Relaxed structures: Ga4N3Sb

In Ga4N3Sb at 2 GPa, every Ga atom was replaced by Al or In. Each began in the structure of Ga4N3Sb, and the atoms and the lattice relaxed at 2 GPa within its symmetry.

Ga4N3Sb (P3m1), at 2 GPa, relaxed in r2SCAN (VASP):
{"group": "P3m1", "cell": {"a": 3.157, "c": 13.934}, "sites": [["Ga", "1b", "1/3", "2/3", 0.5766], ["Ga", "1b", "1/3", "2/3", 0.9513], ["Ga", "1c", "2/3", "1/3", 0.14], ["Ga", "1c", "2/3", "1/3", 0.7648], ["N", "1b", "1/3", "2/3", 0.8115], ["N", "1c", "2/3", "1/3", 0.6252], ["N", "1c", "2/3", "1/3", 0.9974], ["Sb", "1b", "1/3", "2/3", 0.3832]]}

Ga4N3Sb (P3m1), at 2 GPa, relaxed in PBEsol (VASP):
{"group": "P3m1", "cell": {"a": 3.148, "c": 13.615}, "sites": [["Ga", "1b", "1/3", "2/3", 0.5723], ["Ga", "1b", "1/3", "2/3", 0.9549], ["Ga", "1c", "2/3", "1/3", 0.1481], ["Ga", "1c", "2/3", "1/3", 0.7646], ["N", "1b", "1/3", "2/3", 0.8121], ["N", "1c", "2/3", "1/3", 0.0019], ["N", "1c", "2/3", "1/3", 0.6218], ["Sb", "1b", "1/3", "2/3", 0.3742]]}

Al4N3Sb (P3m1), at 2 GPa, relaxed in r2SCAN (VASP):
{"group": "P3m1", "cell": {"a": 3.083, "c": 13.588}, "sites": [["Al", "1b", "1/3", "2/3", 0.5835], ["Al", "1b", "1/3", "2/3", 0.9502], ["Al", "1c", "2/3", "1/3", 0.1345], ["Al", "1c", "2/3", "1/3", 0.7673], ["N", "1b", "1/3", "2/3", 0.8109], ["N", "1c", "2/3", "1/3", 0.628], ["N", "1c", "2/3", "1/3", 0.9933], ["Sb", "1b", "1/3", "2/3", 0.3823]]}

Al4N3Sb (P3m1), at 2 GPa, relaxed in PBEsol (VASP):
{"group": "P3m1", "cell": {"a": 3.085, "c": 13.353}, "sites": [["Al", "1b", "1/3", "2/3", 0.5796], ["Al", "1b", "1/3", "2/3", 0.9536], ["Al", "1c", "2/3", "1/3", 0.1419], ["Al", "1c", "2/3", "1/3", 0.7672], ["N", "1b", "1/3", "2/3", 0.8114], ["N", "1c", "2/3", "1/3", 0.6249], ["N", "1c", "2/3", "1/3", 0.9975], ["Sb", "1b", "1/3", "2/3", 0.374]]}

Al4N3Sb (P3m1), at 2 GPa, relaxed in LDA (CP2K):
{"group": "P3m1", "cell": {"a": 3.058, "c": 13.297}, "sites": [["Al", "1b", "1/3", "2/3", 0.5806], ["Al", "1b", "1/3", "2/3", 0.9525], ["Al", "1c", "2/3", "1/3", 0.1399], ["Al", "1c", "2/3", "1/3", 0.7671], ["N", "1b", "1/3", "2/3", 0.8111], ["N", "1c", "2/3", "1/3", 0.6256], ["N", "1c", "2/3", "1/3", 0.9962], ["Sb", "1b", "1/3", "2/3", 0.377]]}

In4N3Sb (P3m1), at 2 GPa, relaxed in r2SCAN (VASP):
{"group": "P3m1", "cell": {"a": 3.457, "c": 14.882}, "sites": [["In", "1b", "1/3", "2/3", 0.5648], ["In", "1b", "1/3", "2/3", 0.9572], ["In", "1c", "2/3", "1/3", 0.1547], ["In", "1c", "2/3", "1/3", 0.7622], ["N", "1b", "1/3", "2/3", 0.8129], ["N", "1c", "2/3", "1/3", 0.0078], ["N", "1c", "2/3", "1/3", 0.618], ["Sb", "1b", "1/3", "2/3", 0.3723]]}

In4N3Sb (P3m1), at 2 GPa, relaxed in PBEsol (VASP):
{"group": "P3m1", "cell": {"a": 3.447, "c": 14.497}, "sites": [["In", "1b", "1/3", "2/3", 0.5601], ["In", "1b", "1/3", "2/3", 0.9615], ["In", "1c", "2/3", "1/3", 0.1638], ["In", "1c", "2/3", "1/3", 0.762], ["N", "1b", "1/3", "2/3", 0.8136], ["N", "1c", "2/3", "1/3", 0.013], ["N", "1c", "2/3", "1/3", 0.6141], ["Sb", "1b", "1/3", "2/3", 0.362]]}

In4N3Sb (P3m1), at 2 GPa, relaxed in LDA (CP2K):
{"group": "P3m1", "cell": {"a": 3.431, "c": 14.453}, "sites": [["In", "1b", "1/3", "2/3", 0.5599], ["In", "1b", "1/3", "2/3", 0.9612], ["In", "1c", "2/3", "1/3", 0.1634], ["In", "1c", "2/3", "1/3", 0.7618], ["N", "1b", "1/3", "2/3", 0.8136], ["N", "1c", "2/3", "1/3", 0.0128], ["N", "1c", "2/3", "1/3", 0.6142], ["Sb", "1b", "1/3", "2/3", 0.3631]]}
